Relaxed structures: ScInN2

In ScInN2, every In atom was replaced by Al, Ga or Y. Each began in the structure of ScInN2, and the atoms and the lattice relaxed within its symmetry.

ScInN2 (P3m1), relaxed in PBE (SIESTA):
{"group": "P3m1", "cell": {"a": 3.58, "c": 5.57}, "sites": [["In", "1b", "1/3", "2/3", 0.4995], ["N", "1a", 0, 0, 0.3702], ["N", "1b", "1/3", "2/3", 0.8983], ["Sc", "1a", 0, 0, 0.992]]}

ScYN2 (P3m1), held on the lattice of ScInN2, relaxed in PBEsol (VASP):
{"group": "P3m1", "cell": {"a": 3.536, "c": 5.462}, "sites": [["N", "1a", 0, 0, 0.3687], ["N", "1b", "1/3", "2/3", 0.9058], ["Sc", "1a", 0, 0, 0.9954], ["Y", "1b", "1/3", "2/3", 0.49]]}

ScYN2 (P3m1), held on the lattice of ScInN2, relaxed in PBE (SIESTA):
{"group": "P3m1", "cell": {"a": 3.58, "c": 5.571}, "sites": [["N", "1a", 0, 0, 0.3676], ["N", "1b", "1/3", "2/3", 0.9045], ["Sc", "1a", 0, 0, 0.997], ["Y", "1b", "1/3", "2/3", 0.4909]]}
